Crystal record: MoGeC2 (R3m)

This crystal was derived from MoSiC2 (R3m; itself made from SiC by substitution) by replacing Si by Ge.

Our DFT code relaxed the cell in r2SCAN, with our DFT code's soft PAW datasets, plane waves to 500 eV, Gaussian smearing of 0.1 eV. A copy was also relaxed with PBEsol (our DFT code).

Computing times, on virtual CPUs of a shared Intel Xeon (Granite Rapids) server
Method | k-points | One run
r2SCAN (our DFT code) | 12×12×12 | 1.8 min on 1 CPU
r2SCAN (VASP) | 12×12×12 | not given
PBEsol (our DFT code) | 12×12×12 | 39 s on 1 CPU
r2SCAN+SOC (our DFT code) | 12×12×12 | 2.2 min on 4 CPUs
One run is the wall time to compute the 4-atom cell from scratch, at fixed geometry with those k-points, plus any analysis of its bands, orbitals and charges, which differs between methods.

The formation energy's elemental references include diamond-cubic C. The plasma energy is the unscreened one, from the bands' slopes on the Fermi surface, which was sampled on a fine grid of its own, and not on the k-mesh. It is not the plasmon's energy, which is shifted by transitions between bands. Among metals that have been measured, Drude fits to optical data mostly come within 10% of such values for simple and noble metals. They are up to about 40% lower for transition metals and their compounds, and lower still for strongly correlated ones. The mean over directions is a root mean square, and can be far from the value in any one direction: here the values in the basal plane and along c differ by a factor of up to 2.1. The product ρλ of resistivity and mean free path follows from the Fermi surface alone, which was sampled on a fine grid of its own, and not on the k-mesh. It assumes one mean free path λ for all electrons, and gives neither ρ nor λ by itself. The smaller it is, the less resistivity a thin film's or wire's surfaces add. As a guide to real films it is rough: among metals that have been measured, fits to resistivity against thickness match it for some, and are larger for most, at times tenfold. The mean over directions is a harmonic one, and can be far from the value in any one direction: here the values in the basal plane and along c differ by a factor of up to 4.6.

Formation energy (eV/atom): r2SCAN gives 0.540, PBEsol gives 0.597
Volume per atom (Å³): r2SCAN gives 12.49, PBEsol gives 12.34
Drude plasma energy (mean over directions), in eV: r2SCAN gives 3.00, PBEsol gives 3.15
Resistivity times mean free path, ρλ (mean over directions), in 10⁻¹⁶ Ω m²: r2SCAN gives 21.6, PBEsol gives 19.8

It has no band gap in r2SCAN, and the states at the Fermi level are mainly Mo d.

At 0 K, PBEsol finds an imaginary vibration in a supercell of 108 atoms, which may only come from too few k-points. In r2SCAN it is unstable against its elements.

data_MoGeC2
_symmetry_space_group_name_H-M 'R3m'
_symmetry_Int_Tables_number 160
_cell_length_a 3.187
_cell_length_b 3.187
_cell_length_c 17.039
_cell_angle_alpha 90
_cell_angle_beta 90
_cell_angle_gamma 120
loop_
_atom_site_label
_atom_site_fract_x
_atom_site_fract_y
_atom_site_fract_z
C1 0 0 0.995
C2 0 0 0.5024
Ge1 0 0 0.8739
Mo1 0 0 0.3787